Relaxed structures: AgCu8In3

One point defect at a time was put into AgCu8In3: Cu vacancy (site 2 of 4); In vacancy (next to 1 Ag, 12 Cu and 3 In); In vacancy (next to 3 Ag, 12 Cu and 1 In). The perfect cell has 36 atoms. Its lattice was held, and the atoms relaxed.

AgCu8In3 (Cm), relaxed in r2SCAN:
{"group": "Cm", "cell": {"a": 8.553, "b": 4.938, "c": 8.658, "beta": 109.23}, "sites": [["Ag", "2a", 0.186, 0.5, 0.058], ["Cu", "2a", 0.0003, 0.5, 0.5007], ["Cu", "2a", 0.2494, 0, 0.2492], ["Cu", "2a", 0.2503, 0.5, 0.7511], ["Cu", "2a", 0.4999, 0.5, 0.9996], ["Cu", "4b", 0.0001, 0.2494, 0.2493], ["Cu", "4b", 0.0001, 0.25, 0.7508], ["In", "2a", 0.1895, 0, 0.5684], ["In", "2a", 0.3075, 0.5, 0.4221], ["In", "2a", 0.3163, 0, 0.9497]]}

AgCu8In3 (Cm), relaxed in PBEsol:
{"group": "Cm", "cell": {"a": 8.511, "b": 4.914, "c": 8.609, "beta": 109.24}, "sites": [["Ag", "2a", 0.314, 0, 0.9422], ["Cu", "2a", 0.0001, 0, 0.0003], ["Cu", "2a", 0.2497, 0, 0.2487], ["Cu", "2a", 0.2506, 0.5, 0.7509], ["Cu", "2a", 0.4997, 0, 0.4993], ["Cu", "4b", 0, 0.2495, 0.7508], ["Cu", "4b", 0.4998, 0.2499, 0.249], ["In", "2a", 0.1835, 0.5, 0.0498], ["In", "2a", 0.1927, 0, 0.5787], ["In", "2a", 0.3105, 0.5, 0.4316]]}

AgCu8In3 (Cm), relaxed in r2SCAN+D4:
{"group": "Cm", "cell": {"a": 8.517, "b": 4.917, "c": 8.612, "beta": 109.25}, "sites": [["Ag", "2a", 0.3139, 0, 0.9418], ["Cu", "2a", 0.0001, 0, 0.0004], ["Cu", "2a", 0.2497, 0, 0.249], ["Cu", "2a", 0.2506, 0.5, 0.7508], ["Cu", "2a", 0.4998, 0, 0.4994], ["Cu", "4b", 0.4999, 0.2501, 0.2493], ["Cu", "4b", 0.5, 0.2506, 0.7507], ["In", "2a", 0.1838, 0.5, 0.0507], ["In", "2a", 0.1923, 0, 0.5773], ["In", "2a", 0.3106, 0.5, 0.4319]]}

A neutral Cu vacancy (site 2 of 4) in AgCu8In3 (Cm), 36-atom cell, relaxed in r2SCAN:
35
Lattice="0 8.5525 0 7.4067 4.2763 0 -2.4689 -1.4254 -8.175" pbc="T T T"
Ag 2.462 4.276 -7.696
Ag -0.004 8.547 -7.696
Ag 4.949 8.559 -7.714
Cu -1.235 2.147 -6.132
Cu 1.232 2.148 -6.105
Cu 0.001 4.281 -6.13
Cu 4.945 4.269 -6.105
Cu -1.229 6.413 -6.13
Cu 1.229 6.411 -6.106
Cu 3.693 6.408 -6.141
Cu 2.458 8.547 -6.141
Cu 3.71 10.686 -6.132
In 2.452 4.286 -4.712
In 0 8.533 -4.712
In 4.947 8.558 -4.734
Cu 4.922 5.722 -4.08
Cu 2.479 9.954 -4.08
In -0.004 2.885 -3.54
In 2.436 7.108 -3.539
In 4.965 11.383 -3.54
Cu 2.46 2.855 -2.069
Cu 6.172 4.979 -2.069
Cu 6.182 9.271 -2.083
Cu 1.226 4.994 -2.047
Cu 3.699 4.999 -2.033
Cu 0 7.117 -2.047
Cu 4.95 7.131 -2.031
Cu 1.24 9.256 -2.033
Cu 3.713 9.274 -2.031
In 0.002 2.856 -0.404
In 2.473 7.13 -0.404
In 4.943 11.403 -0.404
Cu 2.483 4.244 -0.004
Cu 7.386 4.304 -0.004
Cu 4.949 8.559 -0.006

A neutral Cu vacancy (site 2 of 4) in AgCu8In3 (Cm), 36-atom cell, relaxed in PBEsol:
35
Lattice="0 8.5109 0 7.3707 4.2555 0 -2.4569 -1.4185 -8.1285" pbc="T T T"
Ag 2.451 4.255 -7.654
Ag -0.003 8.506 -7.654
Ag 4.924 8.517 -7.675
Cu -1.23 2.135 -6.1
Cu 1.226 2.137 -6.074
Cu 4.92 4.248 -6.074
Cu 0.001 4.261 -6.089
Cu -1.223 6.381 -6.089
Cu 1.224 6.381 -6.066
Cu 3.676 6.377 -6.109
Cu 2.446 8.506 -6.109
Cu 3.691 10.634 -6.1
In 2.439 4.266 -4.691
In 0.001 8.49 -4.691
In 4.924 8.517 -4.713
Cu 4.899 5.694 -4.057
Cu 2.466 9.906 -4.057
In -0.004 2.873 -3.519
In 2.423 7.073 -3.515
In 4.943 11.327 -3.519
Cu 2.449 2.841 -2.053
Cu 6.142 4.956 -2.053
Cu 6.151 9.225 -2.078
Cu 1.22 4.97 -2.043
Cu 3.682 4.974 -2.018
Cu 0 7.082 -2.043
Cu 4.925 7.095 -2.016
Cu 1.235 9.212 -2.018
Cu 3.693 9.229 -2.016
In 0.002 2.84 -0.399
In 2.461 7.095 -0.392
In 4.918 11.348 -0.399
Cu 2.468 4.229 -0.003
Cu 7.353 4.278 -0.003
Cu 4.926 8.518 -0.005

A neutral In vacancy (next to 1 Ag, 12 Cu and 3 In) in AgCu8In3 (Cm), 36-atom cell, relaxed in r2SCAN:
35
Lattice="0 8.5525 0 7.4067 4.2763 0 -2.4689 -1.4254 -8.175" pbc="T T T"
Cu -2.45 -1.415 -8.148
Ag 2.462 4.284 -7.681
Ag 4.941 8.543 -7.681
Ag 0.001 0.001 -7.502
Cu -1.244 2.141 -6.139
Cu 1.249 2.146 -6.144
Cu 3.714 2.144 -6.128
Cu 0.003 4.264 -6.142
Cu 4.924 4.285 -6.127
Cu -1.233 6.398 -6.127
Cu 1.233 6.405 -6.139
Cu 3.694 6.423 -6.142
Cu 2.483 8.561 -6.144
In 2.468 4.279 -4.646
In 4.94 8.55 -4.646
Cu 2.511 1.45 -4.085
Cu 0.002 5.636 -4.078
Cu 4.882 5.736 -4.078
In -0.006 2.529 -3.669
In 5.233 3.021 -3.665
In 2.187 7.283 -3.669
Cu 2.484 2.856 -2.062
Cu 3.715 9.276 -2.062
Cu 1.254 0.724 -1.986
Cu 1.229 4.965 -2.042
Cu 3.69 4.994 -2.043
Cu 6.158 5.002 -1.974
Cu 0.005 7.108 -1.974
Cu 4.914 7.134 -2.042
Cu 6.17 9.252 -2.043
In 0.018 2.843 -0.439
In 4.919 2.84 -0.441
In 2.471 7.147 -0.439
Cu 2.47 4.255 -0.006
Cu 4.92 8.564 -0.006

A neutral In vacancy (next to 1 Ag, 12 Cu and 3 In) in AgCu8In3 (Cm), 36-atom cell, relaxed in PBEsol:
35
Lattice="0 8.5109 0 7.3707 4.2555 0 -2.4569 -1.4185 -8.1285" pbc="T T T"
Cu -2.44 -1.409 -8.101
Ag 2.451 4.262 -7.636
Ag 4.917 8.502 -7.636
Ag 0.001 0 -7.473
Cu -1.236 2.128 -6.106
Cu 1.24 2.131 -6.109
Cu 3.695 2.133 -6.097
Cu 0.003 4.244 -6.111
Cu 4.905 4.265 -6.094
Cu -1.225 6.371 -6.094
Cu 1.225 6.376 -6.106
Cu 3.677 6.392 -6.111
Cu 2.466 8.519 -6.109
In 2.456 4.258 -4.625
In 4.916 8.509 -4.625
Cu 2.503 1.445 -4.061
Cu 0.002 5.606 -4.056
Cu 4.856 5.709 -4.056
In -0.005 2.507 -3.65
In 5.211 3.009 -3.645
In 2.169 7.253 -3.65
Cu 1.249 0.721 -1.969
Cu 2.475 2.842 -2.044
Cu 1.222 4.94 -2.027
Cu 3.671 4.973 -2.029
Cu 6.127 4.978 -1.961
Cu 0.004 7.072 -1.961
Cu 4.889 7.099 -2.027
Cu 3.698 9.233 -2.044
Cu 6.142 9.204 -2.029
In 0.017 2.832 -0.433
In 4.894 2.826 -0.434
In 2.461 7.11 -0.433
Cu 2.458 4.237 -0.004
Cu 4.898 8.521 -0.004

A neutral In vacancy (next to 3 Ag, 12 Cu and 1 In) in AgCu8In3 (Cm), 36-atom cell, relaxed in r2SCAN:
35
Lattice="0 8.5525 0 7.4067 4.2763 0 -2.4689 -1.4254 -8.175" pbc="T T T"
Ag -2.303 4.372 -7.758
Ag 2.319 4.365 -7.755
Ag 0.002 8.378 -7.755
Cu 1.228 6.411 -6.191
Cu 3.688 6.394 -6.205
Cu 2.444 8.55 -6.205
Cu -1.239 2.153 -6.149
Cu 1.24 2.166 -6.143
Cu -0.009 4.276 -6.127
Cu 4.965 4.268 -6.143
Cu -1.24 6.406 -6.127
Cu 3.714 10.679 -6.149
In 2.47 4.379 -4.733
In 0.09 8.502 -4.733
In 4.819 8.484 -4.745
Cu 0.025 5.716 -4.097
Cu 4.912 5.715 -4.104
Cu 2.467 9.949 -4.104
In -0.001 2.842 -3.585
In 4.929 2.854 -3.585
In 2.47 7.128 -2.854
Cu 6.182 9.271 -2.053
Cu 1.199 0.761 -2.039
Cu 2.466 2.844 -2.043
Cu 1.208 4.931 -2.037
Cu 3.728 4.934 -2.039
Cu 6.164 4.99 -2.043
Cu -0.063 7.133 -2.037
Cu 5.011 7.134 -2.048
Cu 3.746 9.326 -2.048
In 0.02 2.84 -0.42
In 4.939 2.873 -0.42
Cu 2.469 4.264 -0.004
Cu 7.396 4.283 -0.004
Cu 4.957 8.564 -0.035

A neutral In vacancy (next to 3 Ag, 12 Cu and 1 In) in AgCu8In3 (Cm), 36-atom cell, relaxed in PBEsol:
35
Lattice="0 8.5109 0 7.3707 4.2555 0 -2.4569 -1.4185 -8.1285" pbc="T T T"
Ag -2.313 4.339 -7.711
Ag 2.322 4.337 -7.705
Ag 0.003 8.353 -7.705
Cu 1.221 6.379 -6.154
Cu 3.671 6.367 -6.151
Cu 2.436 8.506 -6.151
Cu -1.231 2.138 -6.112
Cu 1.233 2.152 -6.107
Cu 4.937 4.247 -6.107
Cu -0.01 4.257 -6.108
Cu -1.232 6.374 -6.108
Cu 3.693 10.631 -6.112
In 2.456 4.341 -4.716
In 0.073 8.468 -4.716
In 4.823 8.459 -4.726
Cu 0.021 5.686 -4.075
Cu 4.89 5.686 -4.072
Cu 2.456 9.903 -4.072
In 0.001 2.829 -3.554
In 4.907 2.842 -3.554
In 2.459 7.094 -2.982
Cu 1.204 0.745 -2.017
Cu 2.453 2.831 -2.025
Cu 1.208 4.922 -2.02
Cu 3.704 4.925 -2.017
Cu 6.136 4.964 -2.025
Cu -0.047 7.096 -2.02
Cu 4.972 7.097 -2.025
Cu 6.151 9.225 -2.035
Cu 3.718 9.268 -2.025
In 0.015 2.828 -0.405
In 4.914 2.854 -0.405
Cu 2.456 4.246 -0.003
Cu 7.362 4.259 -0.003
Cu 4.931 8.521 -0.025

A neutral In vacancy (next to 3 Ag, 12 Cu and 1 In) in AgCu8In3 (Cm), 36-atom cell, relaxed in r2SCAN+D4:
35
Lattice="0 8.5166 0 7.3756 4.2583 0 -2.4585 -1.4194 -8.1301" pbc="T T T"
Ag 2.312 4.345 -7.709
Ag -2.298 4.351 -7.714
Ag 0.002 8.346 -7.709
Cu 3.672 6.37 -6.158
Cu 2.436 8.511 -6.158
Cu -1.234 2.143 -6.115
Cu 1.234 2.153 -6.11
Cu -0.008 4.259 -6.099
Cu 4.941 4.25 -6.11
Cu -1.233 6.38 -6.099
Cu 1.224 6.384 -6.149
Cu 3.697 10.635 -6.115
In 2.459 4.346 -4.705
In 0.076 8.474 -4.705
In 4.818 8.459 -4.715
Cu 0.023 5.691 -4.075
Cu 4.892 5.691 -4.078
Cu 2.457 9.907 -4.078
In -0.001 2.83 -3.56
In 4.909 2.843 -3.56
In 2.46 7.098 -2.928
Cu 1.2 0.75 -2.024
Cu 2.456 2.833 -2.03
Cu 1.208 4.919 -2.025
Cu 3.708 4.922 -2.024
Cu 6.139 4.969 -2.03
Cu -0.053 7.103 -2.025
Cu 4.98 7.103 -2.031
Cu 6.155 9.232 -2.038
Cu 3.725 9.278 -2.031
In 0.016 2.83 -0.416
In 4.918 2.857 -0.416
Cu 2.458 4.248 -0.004
Cu 7.366 4.263 -0.004
Cu 4.934 8.527 -0.029
